Relaxed structures: C6H12Cl2HgN4O3

In C6H12Cl2HgN4O3, every O atom was replaced by S, Se or Te. Each began in the structure of C6H12Cl2HgN4O3, and the atoms and the lattice relaxed within its symmetry.

C6H12Cl2HgN4O3 (P-1), relaxed in HSE06+D3 (VASP):
{"group": "P-1", "cell": {"a": 8.015, "b": 8.328, "c": 10.159, "alpha": 77.9, "beta": 79.11, "gamma": 64.71}, "sites": [["C", "2i", 0.0025, 0.6443, 0.691], ["C", "2i", 0.1234, 0.7491, 0.6462], ["C", "2i", 0.2769, 0.1267, 0.3977], ["C", "2i", 0.2837, 0.2173, 0.5104], ["C", "2i", 0.2858, 0.3567, 0.2002], ["C", "2i", 0.4813, 0.2487, 0.143], ["Cl", "2i", 0.036, 0.2403, 0.9688], ["Cl", "2i", 0.415, 0.7313, 0.2351], ["H", "2i", 0.0266, 0.557, 0.6159], ["H", "2i", 0.0529, 0.5555, 0.7839], ["H", "2i", 0.1737, 0.063, 0.6521], ["H", "2i", 0.2041, 0.0389, 0.4365], ["H", "2i", 0.2102, 0.4293, 0.112], ["H", "2i", 0.2442, 0.2008, 0.715], ["H", "2i", 0.2713, 0.7284, 0.9201], ["H", "2i", 0.2838, 0.4566, 0.2557], ["H", "2i", 0.3106, 0.5411, 0.5508], ["H", "2i", 0.3868, 0.7059, 0.5549], ["H", "2i", 0.42, 0.041, 0.3651], ["H", "2i", 0.4468, 0.5473, 0.8494], ["Hg", "2i", 0.2363, 0.012, 0.1191], ["N", "2i", 0.1924, 0.2451, 0.2787], ["N", "2i", 0.2265, 0.1587, 0.6344], ["N", "2i", 0.2841, 0.6611, 0.5782], ["N", "2i", 0.4034, 0.6701, 0.8768], ["O", "2i", 0.0748, 0.9002, 0.6781], ["O", "2i", 0.3463, 0.3351, 0.4842], ["O", "2i", 0.4741, 0.9024, 0.8866]]}

C6H12Cl2HgN4O3 (P-1), relaxed in rVV10 (our DFT code):
{"group": "P-1", "cell": {"a": 8.049, "b": 8.29, "c": 10.028, "alpha": 78.35, "beta": 79.84, "gamma": 64.65}, "sites": [["C", "2i", 0.0026, 0.6461, 0.6941], ["C", "2i", 0.1215, 0.7542, 0.6489], ["C", "2i", 0.2804, 0.1222, 0.3975], ["C", "2i", 0.2872, 0.355, 0.1959], ["C", "2i", 0.2872, 0.218, 0.5106], ["C", "2i", 0.4839, 0.245, 0.1396], ["Cl", "2i", 0.0238, 0.2377, 0.9588], ["Cl", "2i", 0.4283, 0.7213, 0.2374], ["H", "2i", 0.0253, 0.5588, 0.6167], ["H", "2i", 0.054, 0.5554, 0.7883], ["H", "2i", 0.1729, 0.0684, 0.6572], ["H", "2i", 0.2069, 0.0345, 0.437], ["H", "2i", 0.2101, 0.4288, 0.1063], ["H", "2i", 0.2453, 0.2098, 0.7193], ["H", "2i", 0.2686, 0.7308, 0.9242], ["H", "2i", 0.2846, 0.4555, 0.2539], ["H", "2i", 0.3098, 0.544, 0.5503], ["H", "2i", 0.3847, 0.7124, 0.5556], ["H", "2i", 0.4233, 0.0355, 0.3636], ["H", "2i", 0.4455, 0.5472, 0.851], ["Hg", "2i", 0.2346, 0.0075, 0.1161], ["N", "2i", 0.1937, 0.2414, 0.275], ["N", "2i", 0.2271, 0.1645, 0.6378], ["N", "2i", 0.2818, 0.6668, 0.5781], ["N", "2i", 0.401, 0.6724, 0.8793], ["O", "2i", 0.0717, 0.9074, 0.6828], ["O", "2i", 0.352, 0.3359, 0.4821], ["O", "2i", 0.4708, 0.9089, 0.8909]]}

C6H12Cl2HgN4O3 (P-1), relaxed in r2SCAN+rVV10 (our DFT code):
{"group": "P-1", "cell": {"a": 8.026, "b": 8.251, "c": 9.911, "alpha": 78.44, "beta": 79.81, "gamma": 64.2}, "sites": [["C", "2i", 0.0034, 0.6468, 0.6943], ["C", "2i", 0.1205, 0.7552, 0.6493], ["C", "2i", 0.2795, 0.121, 0.3967], ["C", "2i", 0.285, 0.3529, 0.1944], ["C", "2i", 0.2856, 0.2179, 0.5099], ["C", "2i", 0.4822, 0.2405, 0.1399], ["Cl", "2i", 0.0261, 0.2344, 0.9629], ["Cl", "2i", 0.4285, 0.7224, 0.235], ["H", "2i", 0.0264, 0.5595, 0.6162], ["H", "2i", 0.0561, 0.556, 0.7888], ["H", "2i", 0.1719, 0.0696, 0.657], ["H", "2i", 0.2067, 0.0334, 0.4367], ["H", "2i", 0.2096, 0.4246, 0.1031], ["H", "2i", 0.2441, 0.2101, 0.7191], ["H", "2i", 0.2692, 0.7401, 0.9212], ["H", "2i", 0.2805, 0.4553, 0.2517], ["H", "2i", 0.3115, 0.5446, 0.5511], ["H", "2i", 0.3826, 0.7145, 0.556], ["H", "2i", 0.4229, 0.0337, 0.3628], ["H", "2i", 0.4462, 0.5541, 0.8499], ["Hg", "2i", 0.2369, 0.0067, 0.1168], ["N", "2i", 0.1926, 0.24, 0.2738], ["N", "2i", 0.2259, 0.1648, 0.6375], ["N", "2i", 0.2819, 0.6675, 0.5791], ["N", "2i", 0.402, 0.6792, 0.878], ["O", "2i", 0.0684, 0.9086, 0.6827], ["O", "2i", 0.3493, 0.335, 0.4813], ["O", "2i", 0.4729, 0.9131, 0.8903]]}

C6H12Cl2HgN4S3 (P-1), relaxed in r2SCAN+D3(BJ) (our DFT code):
{"group": "P-1", "cell": {"a": 7.657, "b": 8.797, "c": 10.879, "alpha": 99.94, "beta": 93.29, "gamma": 111.8}, "sites": [["C", "2i", 0.0818, 0.2086, 0.6541], ["C", "2i", 0.277, 0.3318, 0.7159], ["C", "2i", 0.3092, 0.7379, 0.1402], ["C", "2i", 0.4294, 0.6454, 0.1734], ["C", "2i", 0.4437, 0.7038, 0.4774], ["C", "2i", 0.4516, 0.1832, 0.6085], ["Cl", "2i", 0.1647, 0.688, 0.7905], ["Cl", "2i", 0.1844, 0.2226, 0.0179], ["H", "2i", 0.0371, 0.7007, 0.0817], ["H", "2i", 0.0673, 0.5334, 0.1349], ["H", "2i", 0.0691, 0.3813, 0.5557], ["H", "2i", 0.1345, 0.7997, 0.4668], ["H", "2i", 0.2607, 0.3887, 0.8099], ["H", "2i", 0.3159, 0.093, 0.5557], ["H", "2i", 0.3243, 0.4317, 0.6625], ["H", "2i", 0.3393, 0.5268, 0.1949], ["H", "2i", 0.3858, 0.124, 0.3689], ["H", "2i", 0.413, 0.7223, 0.6641], ["H", "2i", 0.4643, 0.8897, 0.3733], ["H", "2i", 0.4907, 0.6177, 0.0878], ["Hg", "2i", 0.2288, 0.0001, 0.8578], ["N", "2i", 0.0034, 0.7309, 0.4205], ["N", "2i", 0.1255, 0.6505, 0.1165], ["N", "2i", 0.4116, 0.2545, 0.7286], ["N", "2i", 0.4922, 0.7743, 0.5989], ["S", "2i", 0.0227, 0.9862, 0.3201], ["S", "2i", 0.2687, 0.5185, 0.4211], ["S", "2i", 0.4043, 0.9392, 0.1275]]}

C6H12Cl2HgN4S3 (P-1), relaxed in r2SCAN+rVV10 (our DFT code):
{"group": "P-1", "cell": {"a": 7.64, "b": 8.793, "c": 10.828, "alpha": 99.98, "beta": 93.2, "gamma": 111.75}, "sites": [["C", "2i", 0.0805, 0.2083, 0.6545], ["C", "2i", 0.2758, 0.3316, 0.7169], ["C", "2i", 0.3092, 0.7378, 0.1392], ["C", "2i", 0.4302, 0.6456, 0.1718], ["C", "2i", 0.4435, 0.7034, 0.4771], ["C", "2i", 0.4518, 0.1832, 0.6091], ["Cl", "2i", 0.1643, 0.687, 0.7899], ["Cl", "2i", 0.1831, 0.2225, 0.0193], ["H", "2i", 0.0361, 0.7002, 0.0806], ["H", "2i", 0.0672, 0.5329, 0.1341], ["H", "2i", 0.0674, 0.3822, 0.5569], ["H", "2i", 0.1364, 0.7996, 0.4668], ["H", "2i", 0.2591, 0.3886, 0.8114], ["H", "2i", 0.3161, 0.0923, 0.556], ["H", "2i", 0.3241, 0.4316, 0.6632], ["H", "2i", 0.3404, 0.5264, 0.1932], ["H", "2i", 0.3881, 0.1233, 0.3685], ["H", "2i", 0.4107, 0.722, 0.6644], ["H", "2i", 0.463, 0.889, 0.3721], ["H", "2i", 0.4919, 0.6186, 0.0855], ["Hg", "2i", 0.2286, 0, 0.8572], ["N", "2i", 0.0051, 0.7306, 0.42], ["N", "2i", 0.1252, 0.6502, 0.1155], ["N", "2i", 0.4108, 0.2541, 0.7298], ["N", "2i", 0.4901, 0.7746, 0.5989], ["S", "2i", 0.0236, 0.9872, 0.3203], ["S", "2i", 0.2699, 0.5171, 0.4206], ["S", "2i", 0.4037, 0.9395, 0.1267]]}

C6H12Cl2HgN4Se3 (P-1), relaxed in rVV10 (our DFT code) (doubtful: it relaxed to a cell whose proportions differ from the given one's by over 8%):
{"group": "P-1", "cell": {"a": 7.912, "b": 8.757, "c": 11.723, "alpha": 73.78, "beta": 89.48, "gamma": 69.82}, "sites": [["C", "2i", 0.1558, 0.7843, 0.6732], ["C", "2i", 0.2672, 0.2491, 0.1436], ["C", "2i", 0.3388, 0.6704, 0.7401], ["C", "2i", 0.3747, 0.3472, 0.1752], ["C", "2i", 0.4462, 0.2743, 0.4653], ["C", "2i", 0.4932, 0.1617, 0.383], ["Cl", "2i", 0.1675, 0.341, 0.8122], ["Cl", "2i", 0.21, 0.7647, 0.0066], ["H", "2i", 0.0114, 0.2832, 0.0792], ["H", "2i", 0.0305, 0.4525, 0.126], ["H", "2i", 0.0502, 0.2312, 0.4232], ["H", "2i", 0.1359, 0.582, 0.6265], ["H", "2i", 0.2815, 0.4554, 0.2021], ["H", "2i", 0.3022, 0.854, 0.436], ["H", "2i", 0.3151, 0.6234, 0.8342], ["H", "2i", 0.3809, 0.1193, 0.3714], ["H", "2i", 0.387, 0.953, 0.577], ["H", "2i", 0.3907, 0.5574, 0.7071], ["H", "2i", 0.4253, 0.4025, 0.0916], ["H", "2i", 0.4467, 0.6849, 0.3925], ["Hg", "2i", 0.2776, 0.0094, 0.8512], ["N", "2i", 0.0765, 0.7091, 0.6208], ["N", "2i", 0.0929, 0.3334, 0.1139], ["N", "2i", 0.427, 0.7592, 0.4483], ["N", "2i", 0.468, 0.7563, 0.7375], ["Se", "2i", 0.0435, 0.0131, 0.6673], ["Se", "2i", 0.2279, 0.4532, 0.4393], ["Se", "2i", 0.3689, 0.024, 0.1388]]}

C6H12Cl2HgN4Se3 (P-1), relaxed in r2SCAN+D3(BJ) (our DFT code):
{"group": "P-1", "cell": {"a": 8.071, "b": 8.493, "c": 11.972, "alpha": 106.14, "beta": 91.4, "gamma": 109.38}, "sites": [["C", "2i", 0.159, 0.2242, 0.6736], ["C", "2i", 0.2783, 0.7566, 0.1482], ["C", "2i", 0.3429, 0.3369, 0.7344], ["C", "2i", 0.378, 0.6522, 0.1829], ["C", "2i", 0.4693, 0.743, 0.4662], ["C", "2i", 0.494, 0.15, 0.6181], ["Cl", "2i", 0.1446, 0.6686, 0.8224], ["Cl", "2i", 0.2161, 0.2397, 0.9907], ["H", "2i", 0.0296, 0.7282, 0.0842], ["H", "2i", 0.0468, 0.554, 0.1284], ["H", "2i", 0.0528, 0.7471, 0.4049], ["H", "2i", 0.1318, 0.4392, 0.6462], ["H", "2i", 0.2727, 0.1391, 0.4541], ["H", "2i", 0.2852, 0.5491, 0.2127], ["H", "2i", 0.3274, 0.3938, 0.8259], ["H", "2i", 0.3769, 0.0319, 0.5818], ["H", "2i", 0.3925, 0.4463, 0.6974], ["H", "2i", 0.3947, 0.8908, 0.3688], ["H", "2i", 0.4061, 0.3017, 0.4031], ["H", "2i", 0.4181, 0.5851, 0.1019], ["Hg", "2i", 0.2833, 0.997, 0.8438], ["N", "2i", 0.0758, 0.3073, 0.6313], ["N", "2i", 0.108, 0.6752, 0.1184], ["N", "2i", 0.3949, 0.2287, 0.4582], ["N", "2i", 0.4638, 0.2436, 0.7341], ["Se", "2i", 0.0542, 0.9913, 0.6623], ["Se", "2i", 0.2533, 0.578, 0.4576], ["Se", "2i", 0.3828, 0.9816, 0.1408]]}

C6H12Cl2HgN4Se3 (P-1), relaxed in r2SCAN+rVV10 (our DFT code):
{"group": "P-1", "cell": {"a": 8.026, "b": 8.506, "c": 11.893, "alpha": 106.18, "beta": 91.12, "gamma": 109.31}, "sites": [["C", "2i", 0.1594, 0.2229, 0.6739], ["C", "2i", 0.2744, 0.755, 0.1471], ["C", "2i", 0.3436, 0.336, 0.735], ["C", "2i", 0.3762, 0.6519, 0.1815], ["C", "2i", 0.4668, 0.742, 0.4665], ["C", "2i", 0.4976, 0.1507, 0.618], ["Cl", "2i", 0.1479, 0.6689, 0.8216], ["Cl", "2i", 0.2197, 0.2408, 0.9925], ["H", "2i", 0.0241, 0.7249, 0.0826], ["H", "2i", 0.0431, 0.5514, 0.1275], ["H", "2i", 0.0534, 0.7507, 0.4063], ["H", "2i", 0.1305, 0.4367, 0.6455], ["H", "2i", 0.2745, 0.1386, 0.4534], ["H", "2i", 0.2839, 0.5477, 0.2113], ["H", "2i", 0.3273, 0.3932, 0.8271], ["H", "2i", 0.3807, 0.032, 0.5816], ["H", "2i", 0.3895, 0.889, 0.3688], ["H", "2i", 0.3932, 0.4452, 0.6974], ["H", "2i", 0.4068, 0.3029, 0.4027], ["H", "2i", 0.4183, 0.5866, 0.0998], ["Hg", "2i", 0.2872, 0.9974, 0.8441], ["N", "2i", 0.075, 0.305, 0.6312], ["N", "2i", 0.1037, 0.6725, 0.117], ["N", "2i", 0.3967, 0.2293, 0.4577], ["N", "2i", 0.4658, 0.2433, 0.7349], ["Se", "2i", 0.0554, 0.9903, 0.663], ["Se", "2i", 0.2507, 0.575, 0.4571], ["Se", "2i", 0.3771, 0.98, 0.1395]]}

C6H12Cl2HgN4Te3 (P-1), relaxed in rVV10 (our DFT code):
{"group": "P-1", "cell": {"a": 8.131, "b": 8.609, "c": 12.655, "alpha": 107.12, "beta": 100.25, "gamma": 106.05}, "sites": [["C", "2i", 0.1594, 0.741, 0.1433], ["C", "2i", 0.2335, 0.2488, 0.6887], ["C", "2i", 0.2757, 0.6392, 0.1698], ["C", "2i", 0.4271, 0.354, 0.7531], ["C", "2i", 0.4463, 0.8387, 0.3712], ["C", "2i", 0.4529, 0.7436, 0.4544], ["Cl", "2i", 0.168, 0.6911, 0.8289], ["Cl", "2i", 0.3543, 0.2617, 0.9976], ["H", "2i", 0.0066, 0.2885, 0.6168], ["H", "2i", 0.0624, 0.4631, 0.877], ["H", "2i", 0.108, 0.2945, 0.9154], ["H", "2i", 0.1961, 0.4716, 0.6809], ["H", "2i", 0.1977, 0.5337, 0.1938], ["H", "2i", 0.2748, 0.1299, 0.4777], ["H", "2i", 0.3015, 0.5753, 0.0881], ["H", "2i", 0.3248, 0.8714, 0.3615], ["H", "2i", 0.3682, 0.2843, 0.4222], ["H", "2i", 0.433, 0.4103, 0.8448], ["H", "2i", 0.4391, 0.0381, 0.5933], ["H", "2i", 0.4679, 0.4655, 0.7246], ["Hg", "2i", 0.3996, 0.99, 0.8354], ["N", "2i", 0.0136, 0.3435, 0.8852], ["N", "2i", 0.1418, 0.3379, 0.6549], ["N", "2i", 0.3878, 0.2182, 0.4759], ["N", "2i", 0.4501, 0.7425, 0.2539], ["Te", "2i", 0.1108, 0.9855, 0.6603], ["Te", "2i", 0.2273, 0.5574, 0.4531], ["Te", "2i", 0.2479, 0.9879, 0.1302]]}

C6H12Cl2HgN4Te3 (P-1), relaxed in r2SCAN+D3(BJ) (our DFT code):
{"group": "P-1", "cell": {"a": 8.119, "b": 8.53, "c": 12.71, "alpha": 100.87, "beta": 105.56, "gamma": 106.51}, "sites": [["C", "2i", 0.0038, 0.2931, 0.5499], ["C", "2i", 0.0201, 0.5938, 0.8548], ["C", "2i", 0.0786, 0.4693, 0.6321], ["C", "2i", 0.1085, 0.4649, 0.8298], ["C", "2i", 0.3239, 0.3934, 0.751], ["C", "2i", 0.4547, 0.4381, 0.6881], ["Cl", "2i", 0.349, 0.8646, 0.1693], ["Cl", "2i", 0.3598, 0.2693, 0.0113], ["H", "2i", 0.0066, 0.3361, 0.8079], ["H", "2i", 0.0331, 0.4904, 0.3573], ["H", "2i", 0.0626, 0.1485, 0.4286], ["H", "2i", 0.1565, 0.5596, 0.5967], ["H", "2i", 0.1843, 0.5896, 0.1259], ["H", "2i", 0.1903, 0.3832, 0.0907], ["H", "2i", 0.2084, 0.3586, 0.4841], ["H", "2i", 0.2146, 0.4824, 0.9101], ["H", "2i", 0.2535, 0.2539, 0.7215], ["H", "2i", 0.3892, 0.6683, 0.3823], ["H", "2i", 0.4077, 0.4236, 0.8408], ["H", "2i", 0.4843, 0.2081, 0.6799], ["Hg", "2i", 0.4408, 0.8385, 0.8356], ["N", "2i", 0.095, 0.2663, 0.4816], ["N", "2i", 0.1261, 0.4621, 0.1185], ["N", "2i", 0.1981, 0.4853, 0.7461], ["N", "2i", 0.4868, 0.683, 0.3453], ["Te", "2i", 0.1239, 0.85, 0.8638], ["Te", "2i", 0.2188, 0.8928, 0.4496], ["Te", "2i", 0.4522, 0.3265, 0.3398]]}

C6H12Cl2HgN4Te3 (P-1), relaxed in r2SCAN+rVV10 (our DFT code):
{"group": "P-1", "cell": {"a": 8.101, "b": 8.524, "c": 12.652, "alpha": 101.15, "beta": 105.72, "gamma": 106.5}, "sites": [["C", "2i", 0.0033, 0.293, 0.5488], ["C", "2i", 0.0202, 0.5961, 0.8555], ["C", "2i", 0.0783, 0.4702, 0.6315], ["C", "2i", 0.1093, 0.4673, 0.8307], ["C", "2i", 0.3246, 0.395, 0.7514], ["C", "2i", 0.4553, 0.4391, 0.6881], ["Cl", "2i", 0.3461, 0.8638, 0.169], ["Cl", "2i", 0.3623, 0.2688, 0.0096], ["H", "2i", 0.007, 0.3377, 0.8084], ["H", "2i", 0.034, 0.4897, 0.3579], ["H", "2i", 0.062, 0.1473, 0.4268], ["H", "2i", 0.1564, 0.5605, 0.5961], ["H", "2i", 0.1836, 0.5876, 0.1245], ["H", "2i", 0.1903, 0.3808, 0.0893], ["H", "2i", 0.2081, 0.3586, 0.4827], ["H", "2i", 0.2163, 0.4857, 0.9118], ["H", "2i", 0.2534, 0.2549, 0.7217], ["H", "2i", 0.3886, 0.6679, 0.3829], ["H", "2i", 0.4095, 0.4262, 0.842], ["H", "2i", 0.4851, 0.2088, 0.6798], ["Hg", "2i", 0.4399, 0.8405, 0.8357], ["N", "2i", 0.0943, 0.2657, 0.48], ["N", "2i", 0.1258, 0.4598, 0.1171], ["N", "2i", 0.1988, 0.4873, 0.7466], ["N", "2i", 0.4863, 0.6825, 0.3456], ["Te", "2i", 0.1231, 0.8529, 0.8644], ["Te", "2i", 0.2192, 0.8938, 0.4503], ["Te", "2i", 0.4511, 0.3251, 0.3394]]}
